Cs3Ta2NbO9 (Cmmm)

This crystal was modelled from K3Ta2NbO9 (Cmmm; itself made from KTaO3 by substitution) by replacing K by Cs.

The geometry is from HSE06 (our DFT code, 420 eV cutoff) under symmetry constraints. Values from r2SCAN (our DFT code) and the machine-learned potential SevenNet-l3i5 follow a separate relaxation.

Computing times, on virtual CPUs of a shared AMD EPYC server
Method | k-points | One run
HSE06 (our DFT code) | 5×5×6 | 42 s on 6 CPUs
HSE06 (VASP) | 3×3×4 | not given
r2SCAN (our DFT code) | 5×5×6 | 59 s on 1 CPU
revTPSS (VASP) | 5×5×6 | not given
mTASK (VASP) | 5×5×6 | not given
r2SCANh (our DFT code) | 3×3×4 | 68 s on 2 CPUs
SevenNet-l3i5 | n/a | under 1 s on 1 CPU
One run is the wall time to compute the 15-atom cell from scratch, at fixed geometry with those k-points, plus any analysis of its bands, orbitals and charges, which differs between methods. Semilocal runs correct the energies, forces and stresses of HSE06 (VASP) and r2SCANh (our DFT code) for a coarse k-mesh, and a single run's time leaves them out.

A machine-learned potential finds that this structure, once disturbed, distorts and gains at least 202 meV per atom.

The crystal is orthorhombic (Cmmm). Its primitive cell in extended XYZ format, in Å:
15
Lattice="2.8977 -8.693 0 2.8977 8.693 0 0 0 4.0977" pbc="T T T"
O 1.449 1.449 0
O 1.449 -1.449 0
O 0 0 2.049
O 1.449 -4.347 0
O 4.346 1.449 0
O 2.898 2.9 2.049
O 4.346 -1.449 0
O 1.449 4.347 0
O 2.898 -2.9 2.049
Cs 2.898 0 2.049
Cs 2.898 -5.803 2.049
Cs 2.898 5.803 2.049
Nb 0 0 0
Ta 2.898 2.901 0
Ta 2.898 -2.901 0

Property | Method and value
Band gap (eV) | HSE06 gives 2.85, r2SCAN gives 2.02
Formation energy (eV/atom) | HSE06 gives −2.365, r2SCAN gives −2.572, SevenNet-l3i5 gives −2.308
Volume per atom (Å³) | HSE06 gives 13.76, r2SCAN gives 13.92, SevenNet-l3i5 gives 14.33
Harmonic-mean electron mass (m_e) | r2SCAN gives 0.449
Highest TO phonon at Γ (cm⁻¹) | SevenNet-l3i5 gives 661

In HSE06 the gap is direct; the valence edge is mainly O p and Cs p; the conduction edge is mainly Ta d and Nb d.

At 0 K, PBEsol in our DFT code finds it unstable, with imaginary vibration at the zone centre (down to 328i cm⁻¹).